Relaxed structures: CoGa

In CoGa, one Ga atom in 16 was replaced by Be or Rh. All runs used one cell of 32 atoms, in which the atoms and the lattice relaxed.

Be substituting for Ga in CoGa (Pm-3m), 1 in 16, relaxed in r2SCAN (VASP):
{"group": "Fm-3m", "cell": {"a": 11.319}, "sites": [["Be", "4a", 0, 0, 0], ["Co", "32f", 0.1233, 0.1233, 0.1233], ["Co", "32f", 0.1248, 0.1248, 0.3752], ["Ga", "4b", 0, 0, 0.5], ["Ga", "8c", 0.25, 0.25, 0.25], ["Ga", "24d", 0, 0.25, 0.25], ["Ga", "24e", 0, 0, 0.2468]]}

Be substituting for Ga in CoGa (Pm-3m), 1 in 16, relaxed in PBEsol (GPAW):
{"group": "Fm-3m", "cell": {"a": 11.362}, "sites": [["Be", "4a", 0, 0, 0], ["Co", "32f", 0.1231, 0.1231, 0.1231], ["Co", "32f", 0.1249, 0.1249, 0.3751], ["Ga", "4b", 0, 0, 0.5], ["Ga", "8c", 0.25, 0.25, 0.25], ["Ga", "24d", 0, 0.25, 0.25], ["Ga", "24e", 0, 0, 0.2469]]}

Rh substituting for Ga in CoGa (Pm-3m), 1 in 16, relaxed in r2SCAN (VASP):
{"group": "Fm-3m", "cell": {"a": 11.399}, "sites": [["Co", "32f", 0.1241, 0.1241, 0.3759], ["Co", "32f", 0.1282, 0.1282, 0.1282], ["Ga", "4b", 0, 0, 0.5], ["Ga", "8c", 0.25, 0.25, 0.25], ["Ga", "24d", 0, 0.25, 0.25], ["Ga", "24e", 0, 0, 0.244], ["Rh", "4a", 0, 0, 0]]}

Rh substituting for Ga in CoGa (Pm-3m), 1 in 16, relaxed in PBEsol (GPAW):
{"group": "Fm-3m", "cell": {"a": 11.435}, "sites": [["Co", "32f", 0.1241, 0.1241, 0.3759], ["Co", "32f", 0.1278, 0.1278, 0.1278], ["Ga", "4b", 0, 0, 0.5], ["Ga", "8c", 0.25, 0.25, 0.25], ["Ga", "24d", 0, 0.25, 0.25], ["Ga", "24e", 0, 0, 0.2441], ["Rh", "4a", 0, 0, 0]]}
